Relaxed structures: Ta3Ni2

One point defect at a time was put into Ta3Ni2: Ta-on-Ni antisite; Ta vacancy (14-fold site); Ta vacancy (13-fold site). The perfect cell has 25 atoms. Its lattice was held, and the atoms relaxed.

Ta3Ni2 (I4/mmm), relaxed in r2SCAN+SOC:
{"group": "I4/mmm", "cell": {"a": 3.152, "c": 15.149}, "sites": [["Ni", "4e", 0, 0, 0.2058], ["Ta", "2a", 0, 0, 0], ["Ta", "4e", 0, 0, 0.3799]]}

A neutral Ta-on-Ni antisite in Ta3Ni2 (I4/mmm), 25-atom cell, relaxed in r2SCAN:
{"group": "I4", "cell": {"a": 7.053, "c": 15.135}, "sites": [["Ni", "2a", 0, 0, 0.5944], ["Ni", "8c", 0.1003, 0.3167, 0.0952], ["Ni", "8c", 0.1069, 0.2983, 0.5047], ["Ta", "2a", 0, 0, 0.014], ["Ta", "2a", 0, 0, 0.1922], ["Ta", "2a", 0, 0, 0.4185], ["Ta", "2a", 0, 0, 0.8015], ["Ta", "8c", 0.0986, 0.304, 0.2994], ["Ta", "8c", 0.103, 0.3065, 0.9147], ["Ta", "8c", 0.1068, 0.2969, 0.6807]]}

A neutral Ta-on-Ni antisite in Ta3Ni2 (I4/mmm), 25-atom cell, relaxed in PBEsol:
{"group": "I4", "cell": {"a": 7.04, "c": 14.955}, "sites": [["Ni", "2a", 0, 0, 0.5942], ["Ni", "8c", 0.1005, 0.3177, 0.0951], ["Ni", "8c", 0.1075, 0.2985, 0.5048], ["Ta", "2a", 0, 0, 0.014], ["Ta", "2a", 0, 0, 0.193], ["Ta", "2a", 0, 0, 0.4174], ["Ta", "2a", 0, 0, 0.8014], ["Ta", "8c", 0.0995, 0.3039, 0.2994], ["Ta", "8c", 0.1029, 0.3065, 0.9138], ["Ta", "8c", 0.1069, 0.2971, 0.6818]]}

A neutral Ta-on-Ni antisite in Ta3Ni2 (I4/mmm), 25-atom cell, relaxed in r2SCAN+SOC:
{"group": "I4", "cell": {"a": 7.047, "c": 15.149}, "sites": [["Ni", "2a", 0, 0, 0.5943], ["Ni", "8c", 0.1002, 0.3164, 0.0952], ["Ni", "8c", 0.107, 0.2982, 0.5047], ["Ta", "2a", 0, 0, 0.014], ["Ta", "2a", 0, 0, 0.192], ["Ta", "2a", 0, 0, 0.4185], ["Ta", "2a", 0, 0, 0.8016], ["Ta", "8c", 0.0989, 0.3041, 0.2994], ["Ta", "8c", 0.1031, 0.3067, 0.915], ["Ta", "8c", 0.1068, 0.2969, 0.6805]]}

A neutral Ta vacancy (14-fold site) in Ta3Ni2 (I4/mmm), 25-atom cell, relaxed in r2SCAN:
{"group": "I4/m", "cell": {"a": 7.053, "c": 15.135}, "sites": [["Ni", "4e", 0, 0, 0.2063], ["Ni", "16i", 0.0949, 0.3028, 0.2953], ["Ta", "4e", 0, 0, 0.38], ["Ta", "8h", 0.0853, 0.304, 0.5], ["Ta", "16i", 0.0987, 0.2888, 0.1166]]}

A neutral Ta vacancy (14-fold site) in Ta3Ni2 (I4/mmm), 25-atom cell, relaxed in PBEsol:
{"group": "I4/m", "cell": {"a": 7.04, "c": 14.955}, "sites": [["Ni", "4e", 0, 0, 0.2066], ["Ni", "16i", 0.0951, 0.3032, 0.2953], ["Ta", "4e", 0, 0, 0.3812], ["Ta", "8h", 0.087, 0.3024, 0.5], ["Ta", "16i", 0.0983, 0.289, 0.1156]]}

A neutral Ta vacancy (14-fold site) in Ta3Ni2 (I4/mmm), 25-atom cell, relaxed in r2SCAN+SOC:
{"group": "I4/m", "cell": {"a": 7.047, "c": 15.149}, "sites": [["Ni", "4e", 0, 0, 0.2062], ["Ni", "16i", 0.0951, 0.303, 0.2953], ["Ta", "4e", 0, 0, 0.3796], ["Ta", "8h", 0.0855, 0.3036, 0.5], ["Ta", "16i", 0.0987, 0.2891, 0.1167]]}

A neutral Ta vacancy (13-fold site) in Ta3Ni2 (I4/mmm), 25-atom cell, relaxed in r2SCAN:
{"group": "I4", "cell": {"a": 7.053, "c": 15.135}, "sites": [["Ni", "2a", 0, 0, 0.5952], ["Ni", "2a", 0, 0, 0.9976], ["Ni", "8c", 0.0956, 0.3084, 0.5075], ["Ni", "8c", 0.096, 0.2666, 0.0985], ["Ta", "2a", 0, 0, 0.4277], ["Ta", "2a", 0, 0, 0.7989], ["Ta", "8c", 0.0906, 0.3045, 0.6793], ["Ta", "8c", 0.0973, 0.2837, 0.2967], ["Ta", "8c", 0.1021, 0.3009, 0.9178]]}

A neutral Ta vacancy (13-fold site) in Ta3Ni2 (I4/mmm), 25-atom cell, relaxed in PBEsol:
{"group": "I4", "cell": {"a": 7.04, "c": 14.955}, "sites": [["Ni", "2a", 0, 0, 0.5953], ["Ni", "2a", 0, 0, 0.9974], ["Ni", "8c", 0.0954, 0.2653, 0.099], ["Ni", "8c", 0.0959, 0.3084, 0.5075], ["Ta", "2a", 0, 0, 0.4269], ["Ta", "2a", 0, 0, 0.799], ["Ta", "8c", 0.0895, 0.3044, 0.6802], ["Ta", "8c", 0.0971, 0.2838, 0.2964], ["Ta", "8c", 0.1019, 0.301, 0.9169]]}

A neutral Ta vacancy (13-fold site) in Ta3Ni2 (I4/mmm), 25-atom cell, relaxed in r2SCAN+SOC:
{"group": "I4", "cell": {"a": 7.047, "c": 15.149}, "sites": [["Ni", "2a", 0, 0, 0.5952], ["Ni", "2a", 0, 0, 0.9975], ["Ni", "8c", 0.0955, 0.3082, 0.5075], ["Ni", "8c", 0.0959, 0.2669, 0.0984], ["Ta", "2a", 0, 0, 0.4275], ["Ta", "2a", 0, 0, 0.7988], ["Ta", "8c", 0.0907, 0.3044, 0.6791], ["Ta", "8c", 0.0973, 0.284, 0.2968], ["Ta", "8c", 0.1021, 0.3008, 0.9181]]}
